Relaxed structures from a DFT study of interstitial B in Al2O3 (R-3c)

They can include metastable forms and reference structures, such as a clean host or a free molecule. Learned potentials proposed many of the starting structures, and made any amorphous part.

A periodic cell (Al32BO48, charge -3), relaxed in r2SCAN:
81
Lattice="-4.7595 -8.2436 0 -9.5189 0 0 -4.7595 -2.7479 -8.6638" pbc="T T T"
Al -11.886 -4.082 -8.47
Al -7.142 -4.084 -8.462
Al -14.354 -8.171 -8.421
Al -9.598 -8.135 -8.438
O -13.46 -9.53 -7.569
O -8.521 -9.463 -7.556
O -15.926 -8.289 -7.578
O -13.54 -6.708 -7.639
O -8.81 -6.694 -7.592
O -10.999 -5.446 -7.58
O -6.22 -5.437 -7.618
O -13.528 -4.226 -7.61
O -8.837 -4.166 -7.649
O -11.179 -2.603 -7.605
O -11.223 -8.276 -7.435
O -6.689 -2.626 -7.384
Al -4.841 -2.631 -7.125
Al -11.937 -6.802 -6.725
Al -9.54 -2.709 -6.741
Al -7.147 -6.827 -6.549
Al -16.688 -9.573 -6.262
Al -9.522 -5.459 -6.291
Al -14.293 -5.422 -6.29
Al -11.907 -9.588 -6.127
O -7.889 -8.14 -5.486
O -15.112 -6.812 -5.536
O -12.612 -5.572 -5.461
O -7.921 -5.485 -5.534
O -10.262 -3.982 -5.456
O -12.807 -2.74 -5.45
O -15.018 -9.705 -5.43
O -10.23 -9.682 -5.429
O -12.651 -8.106 -5.399
O -10.416 -6.82 -5.389
O -5.512 -4.001 -5.423
O -8.11 -2.718 -5.36
Al -9.397 -8.189 -4.59
Al -14.366 -8.135 -4.616
Al -7.154 -4.2 -4.59
Al -11.908 -4.1 -4.623
Al -4.766 -2.744 -4.227
Al -11.861 -6.87 -4.128
Al -9.51 -2.721 -4.113
O -13.483 -6.974 -3.358
O -6.232 -8.387 -3.325
O -10.914 -8.22 -3.289
O -11.146 -5.384 -3.288
O -3.832 -4.12 -3.292
O -11.181 -2.908 -3.328
O -6.403 -2.822 -3.291
O -8.748 -1.264 -3.262
O -4.029 -1.272 -3.288
O -6.403 -5.303 -3.193
O -8.612 -4.101 -3.249
O -8.724 -6.962 -3.12
Al -6.948 -6.918 -2.608
Al -2.405 -1.474 -2.461
Al -7.082 -1.353 -2.455
Al -9.54 -5.453 -2.396
Al -4.646 -5.544 -2.375
Al -11.888 -4.093 -1.969
Al -14.201 -8.378 -1.936
Al -9.555 -8.236 -1.929
Al -7.103 -4.046 -1.93
O -10.503 -1.636 -1.282
O -12.454 -8.336 -1.186
O -7.922 -8.397 -1.113
B -5.603 -6.778 -1.055
O -10.252 -6.736 -1.081
O -12.709 -5.424 -1.125
O -8.132 -5.39 -1.078
O -10.27 -4.229 -1.107
O -5.503 -4.075 -1.076
O -7.87 -2.591 -1.107
O -3.147 -2.647 -1.129
O -5.662 -1.366 -1.109
O -5.096 -7.986 -0.284
Al -9.534 -2.753 -0.269
Al -11.917 -6.805 -0.243
Al -4.741 -2.695 -0.24
Al -7.261 -6.749 -0.045

A periodic cell (Al32BO48, charge +1), relaxed in r2SCAN:
81
Lattice="-4.7595 -8.2436 0 -9.5189 0 0 -4.7595 -2.7479 -8.6638" pbc="T T T"
Al -14.274 -8.222 -8.419
Al -9.51 -8.236 -8.419
Al -7.145 -4.111 -8.419
Al -11.898 -4.109 -8.095
O -13.354 -9.603 -7.591
O -15.929 -8.336 -7.578
O -11.167 -8.343 -7.591
O -8.782 -6.747 -7.578
O -6.22 -5.487 -7.578
O -6.41 -2.622 -7.591
O -8.612 -9.603 -7.539
O -13.54 -6.76 -7.539
O -10.949 -5.497 -7.504
O -13.572 -4.234 -7.506
O -8.778 -4.206 -7.538
O -11.169 -2.595 -7.506
Al -11.877 -6.88 -6.719
Al -7.137 -6.857 -6.741
Al -9.507 -2.706 -6.72
Al -4.788 -2.74 -6.719
Al -11.897 -9.604 -6.36
Al -16.67 -9.592 -6.238
Al -14.279 -5.501 -6.238
Al -9.498 -5.476 -6.237
O -15.027 -9.718 -5.445
O -10.306 -9.702 -5.362
O -12.606 -8.18 -5.361
O -7.861 -8.114 -5.409
O -15.205 -6.855 -5.409
O -10.429 -6.835 -5.444
O -12.622 -5.6 -5.397
O -7.863 -5.6 -5.408
O -10.242 -3.991 -5.396
O -5.473 -4.016 -5.445
O -12.826 -2.734 -5.396
O -8.017 -2.688 -5.361
Al -14.339 -8.233 -4.594
Al -9.488 -8.175 -4.594
Al -7.104 -4.161 -4.594
Al -11.896 -4.108 -4.541
Al -7.136 -6.857 -4.063
Al -11.889 -6.774 -4.092
Al -9.591 -2.769 -4.093
Al -4.69 -2.781 -4.092
Al -7.137 -1.361 -3.496
O -10.892 -8.095 -3.368
O -6.333 -2.986 -3.368
O -8.946 -1.244 -3.368
O -6.243 -8.22 -3.235
O -13.518 -6.998 -3.224
O -8.764 -6.947 -3.235
O -6.403 -5.402 -3.235
O -11.143 -5.339 -3.235
O -8.583 -4.068 -3.224
O -3.82 -4.146 -3.235
O -11.207 -2.84 -3.235
O -4.07 -1.259 -3.225
Al -9.492 -5.471 -2.396
Al -4.76 -5.51 -2.396
Al -2.4 -1.345 -2.396
Al -14.243 -8.269 -1.934
Al -9.567 -8.239 -1.935
Al -11.897 -4.109 -1.895
Al -7.119 -4.061 -1.935
B -7.134 -1.363 -1.559
O -7.894 -8.35 -1.079
O -10.259 -6.751 -1.078
O -5.465 -6.766 -1.079
O -12.813 -5.502 -1.067
O -8.052 -5.453 -1.079
O -10.232 -4.206 -1.067
O -5.484 -4.206 -1.077
O -3.126 -2.618 -1.067
O -10.428 -1.37 -1.077
O -12.641 -8.418 -0.912
O -7.793 -2.598 -0.911
O -5.736 -1.31 -0.909
Al -7.137 -6.856 -0.3
Al -11.887 -6.851 -0.203
Al -9.528 -2.729 -0.202
Al -4.757 -2.747 -0.202

A periodic cell (Al32BO48, charge +2, atomic moments summing to 0.7 μB), relaxed in r2SCAN:
81
Lattice="-4.7595 -8.2436 0 -9.5189 0 0 -4.7595 -2.7479 -8.6638" pbc="T T T"
Al -14.285 -8.207 -8.439
Al -9.491 -8.234 -8.439
Al -7.153 -4.128 -8.439
O -13.343 -9.576 -7.607
O -8.606 -9.615 -7.551
O -11.149 -8.365 -7.606
O -15.927 -8.34 -7.586
O -13.533 -6.748 -7.551
O -8.787 -6.744 -7.587
O -6.216 -5.483 -7.586
O -6.438 -2.626 -7.607
O -10.966 -5.506 -7.52
O -13.572 -4.216 -7.519
O -8.79 -4.205 -7.55
O -11.152 -2.602 -7.52
Al -11.896 -4.108 -6.918
Al -11.87 -6.926 -6.776
Al -7.137 -6.857 -6.762
Al -9.47 -2.677 -6.776
Al -4.83 -2.723 -6.775
Al -11.897 -9.604 -6.368
Al -16.643 -9.543 -6.271
Al -14.335 -5.5 -6.27
Al -9.471 -5.524 -6.27
O -12.582 -5.483 -5.492
O -10.366 -4.017 -5.493
O -12.742 -2.828 -5.491
O -15.009 -9.721 -5.436
O -10.285 -9.723 -5.386
O -12.601 -8.152 -5.386
O -7.86 -8.115 -5.422
O -15.206 -6.854 -5.422
O -10.44 -6.851 -5.436
O -7.864 -5.603 -5.422
O -5.481 -3.999 -5.436
O -8.044 -2.696 -5.385
Al -14.325 -8.212 -4.595
Al -9.477 -8.198 -4.596
Al -7.128 -4.159 -4.595
Al -11.896 -4.108 -4.358
Al -7.137 -6.856 -4.077
Al -11.871 -6.798 -4.117
Al -4.721 -2.785 -4.117
Al -9.579 -2.74 -4.117
Al -7.137 -1.361 -3.429
O -10.919 -8.153 -3.345
O -6.224 -8.224 -3.255
O -13.522 -6.958 -3.291
O -8.778 -6.962 -3.256
O -6.409 -5.381 -3.256
O -8.616 -4.091 -3.291
O -6.369 -2.933 -3.344
O -4.033 -1.274 -3.29
O -8.883 -1.238 -3.344
O -11.157 -5.363 -3.229
O -3.835 -4.12 -3.228
O -11.177 -2.84 -3.228
Al -9.496 -5.478 -2.401
Al -4.763 -5.503 -2.402
Al -2.392 -1.346 -2.401
Al -14.263 -8.254 -1.94
Al -9.544 -8.23 -1.94
Al -7.124 -4.085 -1.941
Al -11.897 -4.108 -1.803
B -7.137 -1.362 -1.299
O -7.886 -8.351 -1.103
O -10.254 -6.751 -1.085
O -5.469 -6.76 -1.104
O -12.811 -5.517 -1.065
O -8.055 -5.46 -1.104
O -10.22 -4.197 -1.065
O -5.487 -4.213 -1.085
O -3.141 -2.613 -1.066
O -10.431 -1.365 -1.085
O -12.647 -8.383 -1.049
O -7.821 -2.622 -1.049
O -5.703 -1.323 -1.049
Al -7.137 -6.857 -0.317
Al -11.89 -6.931 -0.226
Al -9.457 -2.692 -0.225
Al -4.826 -2.705 -0.226

A periodic cell (Al76BO114, charge +3), relaxed in r2SCAN:
191
Lattice="7.1392 9.6176 4.3319 11.8987 -1.3739 -4.3319 -4.7595 10.9915 -4.3319" pbc="T T T"
O 7.837 8.132 -7.575
O 5.465 9.729 -7.578
O 8.069 10.969 -7.584
Al 7.115 9.617 -6.736
Al 7.104 6.875 -6.262
Al 4.77 11.012 -6.257
Al 9.503 10.988 -6.258
O 8.816 4.245 -5.417
O 6.21 5.493 -5.419
O 8.777 6.743 -5.445
O 4.021 6.755 -5.405
O 6.396 8.359 -5.409
O 3.81 9.603 -5.413
O 8.59 9.613 -5.424
O 11.162 10.849 -5.417
O 1.67 10.882 -5.386
O 6.405 10.883 -5.412
O 4.042 12.493 -5.414
O 8.787 12.476 -5.42
O 10.964 13.736 -5.414
O 6.229 13.774 -5.414
O 8.772 15.021 -5.415
O 11.071 5.584 -5.316
O 11.195 8.226 -5.316
Al 7.121 4.116 -4.575
Al 11.936 4.053 -4.579
Al 4.755 8.236 -4.569
Al 9.436 8.243 -4.579
Al 2.396 12.399 -4.571
Al 7.136 12.374 -4.579
Al 11.898 12.382 -4.575
Al 9.476 16.489 -4.549
Al -0.003 8.244 -4.445
Al 11.899 1.351 -4.085
Al 4.763 5.488 -4.096
Al 9.45 5.457 -4.079
Al -2.446 9.615 -4.077
Al 7.114 9.626 -4.085
Al 2.406 9.674 -4.077
Al 11.894 9.693 -4.079
Al 9.524 13.724 -4.093
Al 4.765 13.762 -4.095
Al 11.872 17.857 -4.095
Al 11.896 6.87 -3.921
O 7.881 2.875 -3.255
O 12.634 2.853 -3.257
O 5.685 4.124 -3.254
O 10.457 4.139 -3.255
O 3.116 5.362 -3.258
O 12.659 5.368 -3.306
O 10.213 6.959 -3.306
O 8.048 8.239 -3.257
O 12.814 8.282 -3.306
O 5.461 9.508 -3.253
O 10.25 9.481 -3.255
O 10.444 12.344 -3.255
O 0.933 12.386 -3.257
O 12.623 13.622 -3.254
O 14.98 15.227 -3.257
O 8.07 0.024 -3.247
O 10.256 1.268 -3.247
O 7.842 5.391 -3.25
O 0.728 6.977 -3.249
O 5.462 6.987 -3.242
O -1.465 8.244 -3.248
O 3.237 8.246 -3.248
O 0.728 9.509 -3.248
O -1.625 11.049 -3.248
O 3.119 11.127 -3.243
O 7.864 11.09 -3.247
O 12.642 11.119 -3.25
O 5.688 12.383 -3.246
O -1.648 13.604 -3.243
O 3.115 13.649 -3.249
O 7.879 13.605 -3.248
O 10.237 15.213 -3.242
O 5.493 15.251 -3.244
O 8.053 16.448 -3.192
O 12.794 16.485 -3.249
O 10.219 17.743 -3.244
Al 7.137 17.861 -2.575
Al 14.276 2.731 -2.403
Al 4.772 2.764 -2.414
Al 9.533 2.758 -2.406
Al 2.407 6.815 -2.42
Al -2.444 6.87 -2.42
Al 7.121 6.877 -2.402
Al 0.029 11.045 -2.42
Al 4.766 11.009 -2.404
Al 9.516 10.971 -2.405
Al 14.289 11.001 -2.402
Al 7.135 15.035 -2.418
Al 2.356 15.118 -2.414
Al 11.902 15.093 -2.414
Al 9.584 19.273 -2.418
Al -0.003 8.243 -2.051
Al 11.909 4.156 -1.95
Al 9.539 8.214 -1.95
Al 14.239 8.238 -1.951
Al 4.798 0.064 -1.92
Al 2.388 4.091 -1.93
Al 7.151 4.13 -1.92
Al 4.76 8.256 -1.926
Al 7.147 12.343 -1.925
Al 11.895 12.348 -1.92
Al 2.397 12.39 -1.93
Al 16.664 12.356 -1.926
Al 9.551 16.418 -1.919
Al -0.018 16.496 -1.92
Al 4.68 16.491 -1.919
O 6.436 16.505 -1.181
O 8.66 17.932 -1.182
O 6.312 19.145 -1.181
O 4.034 1.481 -1.073
O 1.457 2.736 -1.077
O 6.222 2.757 -1.089
O -0.727 4.01 -1.092
O 4.031 4.008 -1.087
O 8.814 4.042 -1.084
O 1.666 5.606 -1.113
O 6.409 5.617 -1.082
O 15.885 5.615 -1.084
O 11.203 5.672 -1.083
O 3.809 6.889 -1.085
O 8.618 6.873 -1.083
B 11.896 6.87 -1.083
O 13.279 6.869 -1.084
O 6.407 8.133 -1.087
O 11.205 8.068 -1.084
O 15.888 8.128 -1.083
O 4.026 9.733 -1.093
O 8.809 9.698 -1.082
O 13.538 9.707 -1.083
O 1.447 11.008 -1.113
O 6.218 10.992 -1.081
O 10.987 10.952 -1.083
O 15.733 10.992 -1.087
O 8.794 12.233 -1.082
O 13.554 12.247 -1.082
O 4.036 12.262 -1.077
O 11.17 13.839 -1.089
O 1.648 13.855 -1.087
O 6.407 13.879 -1.081
O 3.835 15.121 -1.073
O 8.585 15.092 -1.055
O 1.636 16.379 -1.089
O 4.014 17.991 -1.055
O 1.522 8.173 -0.984
Al 2.384 1.377 -0.237
Al 4.769 5.485 -0.243
Al 9.538 5.529 -0.216
Al 7.143 9.613 -0.247
Al 11.913 9.582 -0.217
Al 16.648 9.614 -0.247
Al 2.416 9.687 -0.247
Al 4.75 13.745 -0.238
Al 9.535 13.706 -0.239
Al 2.338 17.861 -0.239
Al 4.76 2.758 0.236
Al 7.119 6.87 0.239
Al 4.774 11.006 0.246
Al 9.531 10.973 0.237
Al 14.285 11.006 0.239
Al 2.367 15.112 0.236
Al 2.442 6.833 0.253
Al 7.17 15.059 0.255
O 5.48 4.238 1.078
O 3.304 5.473 1.082
O 8.052 5.508 1.091
O 5.464 6.764 1.077
O 10.213 6.783 1.14
O 3.081 8.363 1.077
O 7.838 8.354 1.085
O 12.662 8.37 1.14
O 5.668 9.625 1.085
O 10.457 9.598 1.088
O 3.106 10.891 1.074
O 7.875 10.862 1.086
O 12.639 10.88 1.091
O 5.499 12.497 1.079
O 10.258 12.458 1.083
O 8.072 13.715 1.089
O 3.316 13.757 1.09
O 5.517 15.054 1.084
Al 4.739 8.254 1.926
Al 9.449 8.284 1.914
Al 7.146 12.348 1.928
Al 7.111 9.619 2.407
O 6.193 8.248 3.25
O 8.811 9.492 3.251
O 6.406 11.099 3.251

A periodic cell (Al76BO114, charge +1), relaxed in r2SCAN:
191
Lattice="7.1392 9.6176 4.3319 11.8987 -1.3739 -4.3319 -4.7595 10.9915 -4.3319" pbc="T T T"
O 7.848 8.137 -7.588
O 5.477 9.734 -7.587
O 8.061 10.983 -7.585
Al 7.125 9.619 -6.745
Al 7.107 6.87 -6.28
Al 4.764 11.007 -6.26
Al 9.51 10.999 -6.267
O 8.752 6.744 -5.482
O 8.788 4.228 -5.423
O 6.208 5.488 -5.426
O 11.014 5.53 -5.38
O 4.034 6.755 -5.408
O 11.179 8.305 -5.38
O 1.656 8.356 -5.399
O 6.401 8.362 -5.424
O 3.845 9.625 -5.409
O 8.589 9.628 -5.426
O 1.664 10.891 -5.393
O 6.409 10.891 -5.419
O 11.164 10.884 -5.423
O 4.041 12.494 -5.418
O 8.789 12.485 -5.417
O 10.966 13.746 -5.419
O 6.228 13.772 -5.417
O 8.782 15.03 -5.424
Al 7.115 4.111 -4.581
Al 11.939 4.062 -4.62
Al -0.001 8.244 -4.59
Al 4.762 8.244 -4.573
Al 9.445 8.238 -4.619
Al 2.39 12.382 -4.579
Al 7.138 12.38 -4.579
Al 11.899 12.391 -4.581
Al 9.519 16.474 -4.53
Al 11.892 1.352 -4.092
Al 4.764 5.492 -4.1
Al 9.448 5.451 -4.131
Al -2.397 9.619 -4.082
Al 2.388 9.631 -4.082
Al 7.122 9.633 -4.092
Al 11.893 9.701 -4.132
Al 9.517 13.73 -4.091
Al 4.768 13.751 -4.092
Al 11.883 17.864 -4.092
Al 11.898 6.87 -3.494
O 12.701 5.249 -3.403
O 10.092 6.985 -3.403
O 12.899 8.376 -3.403
O 10.244 1.268 -3.253
O 12.623 2.826 -3.259
O 7.879 2.867 -3.255
O 5.68 4.117 -3.258
O 3.123 5.369 -3.27
O 7.84 5.381 -3.262
O 0.733 6.982 -3.257
O 5.484 6.983 -3.252
O -1.461 8.239 -3.256
O 8.033 8.264 -3.259
O 0.725 9.51 -3.257
O 5.48 9.51 -3.253
O 3.121 11.117 -3.256
O 7.873 11.102 -3.253
O 12.637 11.128 -3.262
O 0.927 12.387 -3.27
O 5.69 12.372 -3.255
O 10.441 12.351 -3.254
O -1.652 13.624 -3.252
O 3.115 13.643 -3.255
O 12.622 13.631 -3.258
O 14.985 15.219 -3.269
O 12.803 16.487 -3.255
O 8.058 0.004 -3.246
O 10.449 4.16 -3.235
O 3.29 8.244 -3.237
O 10.275 9.48 -3.235
O -1.647 11.093 -3.237
O 7.872 13.627 -3.246
O 5.482 15.228 -3.226
O 10.241 15.215 -3.243
O 8.077 16.461 -3.155
O 10.246 17.743 -3.226
Al 4.77 2.749 -2.411
Al 14.27 2.744 -2.415
Al 9.534 2.761 -2.405
Al 2.389 6.838 -2.434
Al -2.413 6.877 -2.434
Al 7.139 6.878 -2.415
Al 0.021 11.016 -2.434
Al 4.766 11.002 -2.413
Al 9.521 10.972 -2.405
Al 14.284 10.987 -2.415
Al 2.373 15.122 -2.411
Al 7.13 15.079 -2.374
Al 11.893 15.104 -2.411
Al 9.552 19.245 -2.375
Al -0.001 8.244 -2.02
Al 4.766 0.015 -1.886
Al 2.395 4.095 -1.949
Al 7.148 4.126 -1.932
Al 11.907 4.166 -1.948
Al 4.768 8.247 -1.935
Al 9.551 8.214 -1.948
Al 14.235 8.23 -1.948
Al 2.394 12.393 -1.949
Al 7.149 12.353 -1.929
Al 11.897 12.355 -1.932
Al 16.654 12.355 -1.935
Al -0.009 16.493 -1.932
Al 4.742 16.487 -1.886
Al 9.527 16.473 -1.886
B 11.898 6.869 -1.562
O 1.681 5.582 -1.151
O 1.463 11.03 -1.151
O 4.031 1.491 -1.076
O 1.455 2.737 -1.092
O 6.226 2.756 -1.094
O -0.736 3.999 -1.094
O 4.04 4.007 -1.094
O 8.804 4.032 -1.082
O 6.42 5.612 -1.087
O 15.902 5.61 -1.082
O 3.842 6.871 -1.091
O 8.623 6.862 -1.092
O 6.416 8.129 -1.085
O 15.894 8.126 -1.085
O 4.042 9.729 -1.094
O 8.811 9.703 -1.085
O 13.528 9.709 -1.092
O 6.225 10.986 -1.087
O 10.987 10.968 -1.082
O 15.728 10.987 -1.085
O 8.798 12.235 -1.086
O 13.547 12.242 -1.087
O 4.039 12.258 -1.092
O 6.412 13.84 -1.077
O 11.17 13.838 -1.094
O 1.648 13.862 -1.094
O 3.831 15.112 -1.076
O 8.598 15.096 -1.061
O 1.638 16.381 -1.094
O 6.407 16.37 -1.066
O 4.013 17.98 -1.061
O 6.212 19.241 -1.067
O 1.601 8.148 -1.048
O 11.239 5.637 -0.909
O 13.294 6.915 -0.909
O 11.159 8.056 -0.909
Al 2.41 9.684 -0.287
Al 2.377 1.377 -0.242
Al 4.78 5.482 -0.249
Al 9.506 5.502 -0.198
Al 7.151 9.61 -0.247
Al 11.909 9.625 -0.198
Al 16.644 9.61 -0.247
Al 4.757 13.737 -0.242
Al 9.526 13.721 -0.247
Al 2.359 17.863 -0.247
Al 4.759 2.755 0.233
Al 2.453 6.831 0.2
Al 7.131 6.875 0.241
Al 4.78 10.997 0.24
Al 9.523 10.977 0.24
Al 14.285 10.995 0.241
Al 2.372 15.11 0.233
Al 7.145 15.099 0.25
Al 11.898 6.87 0.575
O 5.492 4.235 1.074
O 3.317 5.474 1.069
O 8.055 5.506 1.089
O 5.475 6.765 1.077
O 3.07 8.344 1.097
O 7.864 8.351 1.086
O 5.676 9.613 1.079
O 10.446 9.621 1.106
O 3.138 10.894 1.073
O 7.868 10.869 1.077
O 12.638 10.88 1.089
O 5.494 12.482 1.079
O 10.256 12.463 1.077
O 3.304 13.741 1.08
O 8.065 13.721 1.076
O 5.493 15.011 1.095
O 10.216 6.757 1.177
O 12.641 8.382 1.177
Al 4.739 8.251 1.927
Al 7.143 12.354 1.919
Al 9.492 8.268 1.958
Al 7.121 9.615 2.403
O 6.196 8.245 3.246
O 6.4 11.098 3.245
O 8.779 9.509 3.255

A periodic cell (Al76BO114, charge -1), relaxed in r2SCAN:
191
Lattice="7.1392 9.6176 4.3319 11.8987 -1.3739 -4.3319 -4.7595 10.9915 -4.3319" pbc="T T T"
O 7.857 8.133 -7.576
O 5.49 9.723 -7.574
O 8.059 10.989 -7.568
Al 7.139 9.62 -6.731
Al 7.107 6.879 -6.25
Al 4.77 10.988 -6.255
Al 9.515 10.999 -6.255
O 8.759 4.234 -5.407
O 6.206 5.49 -5.412
O 4.034 6.764 -5.427
O 8.715 6.795 -5.39
O 1.659 8.38 -5.449
O 6.396 8.369 -5.414
O 11.159 8.365 -5.41
O 3.845 9.623 -5.414
O 8.592 9.626 -5.408
O 1.664 10.878 -5.416
O 6.414 10.886 -5.406
O 11.168 10.883 -5.416
O 4.054 12.468 -5.403
O 8.79 12.485 -5.418
O 6.222 13.748 -5.41
O 10.986 13.725 -5.386
O 8.792 15.009 -5.411
O 10.823 5.614 -5.347
Al 7.125 4.11 -4.568
Al 4.753 8.246 -4.571
Al -0.002 8.253 -4.608
Al 9.506 8.257 -4.567
Al 2.413 12.344 -4.56
Al 7.144 12.371 -4.565
Al 11.903 12.359 -4.565
Al 9.522 16.49 -4.559
Al 11.719 4.211 -4.53
Al 11.9 1.371 -4.106
Al 4.758 5.493 -4.092
Al 9.446 5.549 -4.068
Al -2.388 9.603 -4.081
Al 2.369 9.619 -4.094
Al 7.13 9.623 -4.086
Al 11.894 9.613 -4.091
Al 4.77 13.74 -4.078
Al 9.524 13.737 -4.092
Al 11.9 17.857 -4.086
O 0.757 7.115 -3.397
O 7.876 2.851 -3.25
O 12.61 2.873 -3.255
O 5.702 4.107 -3.262
O 3.113 5.386 -3.302
O 5.493 6.985 -3.262
O 3.307 8.258 -3.261
O 0.716 9.549 -3.263
O -1.643 13.629 -3.261
O 8.067 -0.007 -3.248
O 10.249 1.251 -3.235
O 10.381 4.147 -3.224
O 7.841 5.39 -3.228
O 12.527 5.441 -3.162
O 10.203 7.011 -3.213
O -1.478 8.249 -3.237
O 12.809 8.248 -3.235
O 8.041 8.258 -3.233
O 5.487 9.512 -3.242
O 10.241 9.512 -3.249
O -1.658 11.097 -3.242
O 3.117 11.097 -3.243
O 7.869 11.104 -3.249
O 12.628 11.096 -3.248
O 0.938 12.361 -3.236
O 5.688 12.364 -3.241
O 10.445 12.358 -3.247
O 3.128 13.616 -3.23
O 7.872 13.629 -3.242
O 12.635 13.62 -3.241
O 5.488 15.218 -3.234
O 10.248 15.221 -3.245
O 14.999 15.224 -3.237
O 8.062 16.48 -3.236
O 12.818 16.482 -3.241
O 10.252 17.748 -3.248
Al 4.857 2.7 -2.404
Al 9.515 2.738 -2.394
Al 14.288 2.757 -2.422
Al -2.406 6.886 -2.381
Al 2.369 6.893 -2.438
Al 7.119 6.876 -2.389
Al 11.855 6.912 -2.366
Al -0.001 10.995 -2.4
Al 4.765 10.992 -2.397
Al 9.52 10.991 -2.409
Al 14.277 10.981 -2.406
Al 2.393 15.099 -2.395
Al 7.136 15.111 -2.364
Al 11.893 15.103 -2.402
Al 9.528 19.232 -2.406
Al 4.768 -0.023 -1.922
Al 2.535 3.882 -1.931
Al 7.148 4.122 -1.909
Al 11.892 4.151 -1.897
Al -0.009 8.239 -1.934
Al 4.758 8.245 -1.926
Al 9.495 8.246 -1.915
Al 14.277 8.238 -1.918
Al 2.386 12.36 -1.914
Al 7.147 12.367 -1.914
Al 11.898 12.354 -1.924
Al 16.649 12.358 -1.91
Al 0.026 16.474 -1.897
Al 4.763 16.479 -1.908
Al 9.517 16.487 -1.92
O 0.829 5.751 -1.68
O 4.055 1.444 -1.071
O 1.439 2.596 -1.119
O 6.297 2.695 -1.092
O 4.216 3.909 -1.104
O 8.791 4.007 -1.067
O 6.409 5.604 -1.07
O 15.942 5.61 -1.058
O 3.87 6.872 -1.115
O 8.586 6.867 -1.067
O 13.35 6.877 -1.059
O 6.408 8.134 -1.08
O 11.155 8.136 -1.069
O 15.928 8.127 -1.076
O 1.634 8.157 -1.101
O 4.028 9.727 -1.077
O 8.786 9.722 -1.078
O 13.55 9.718 -1.082
O 1.457 10.995 -1.072
O 6.22 10.988 -1.079
O 10.986 10.97 -1.088
O 15.725 10.977 -1.081
O 8.816 12.231 -1.103
O 13.546 12.24 -1.082
O 4.035 12.251 -1.072
O 1.66 13.842 -1.067
O 6.412 13.846 -1.076
O 11.172 13.837 -1.091
O 3.843 15.106 -1.064
O 8.599 15.112 -1.082
O 1.663 16.368 -1.064
O 6.4 16.373 -1.085
O 4.026 17.959 -1.071
O 6.211 19.229 -1.086
O -0.788 3.965 -1.033
O 11.147 5.616 -1.036
B 1.874 5.342 -0.849
Al 2.391 1.33 -0.227
Al 4.726 5.482 -0.244
Al 9.507 5.495 -0.215
Al 2.37 9.604 -0.246
Al 7.135 9.61 -0.232
Al 11.904 9.608 -0.236
Al 16.661 9.609 -0.237
Al 4.78 13.739 -0.227
Al 9.518 13.736 -0.248
Al 2.381 17.857 -0.229
Al 4.8 2.732 0.244
Al 4.755 10.985 0.246
Al 9.523 10.967 0.231
Al 14.295 10.98 0.235
Al 7.13 6.857 0.25
Al 11.893 6.856 0.265
Al 2.387 15.106 0.252
Al 7.194 15.109 0.345
Al 2.338 6.856 0.389
O 8.085 13.6 0.98
O 5.524 4.211 1.098
O 8.064 5.488 1.098
O 5.505 6.761 1.098
O 10.242 6.758 1.1
O 7.866 8.34 1.09
O 12.627 8.347 1.087
O 3.101 8.353 1.108
O 5.674 9.607 1.086
O 10.444 9.604 1.085
O 7.867 10.845 1.074
O 12.655 10.848 1.078
O 3.105 10.871 1.086
O 10.328 12.412 1.07
O 5.483 12.468 1.089
O 3.306 13.734 1.094
O 5.503 15.008 1.12
O 3.4 5.5 1.203
Al 4.766 8.232 1.937
Al 9.512 8.236 1.934
Al 7.144 12.346 1.919
Al 7.141 9.607 2.411
O 6.391 11.074 3.247
O 6.22 8.237 3.258
O 8.789 9.472 3.259
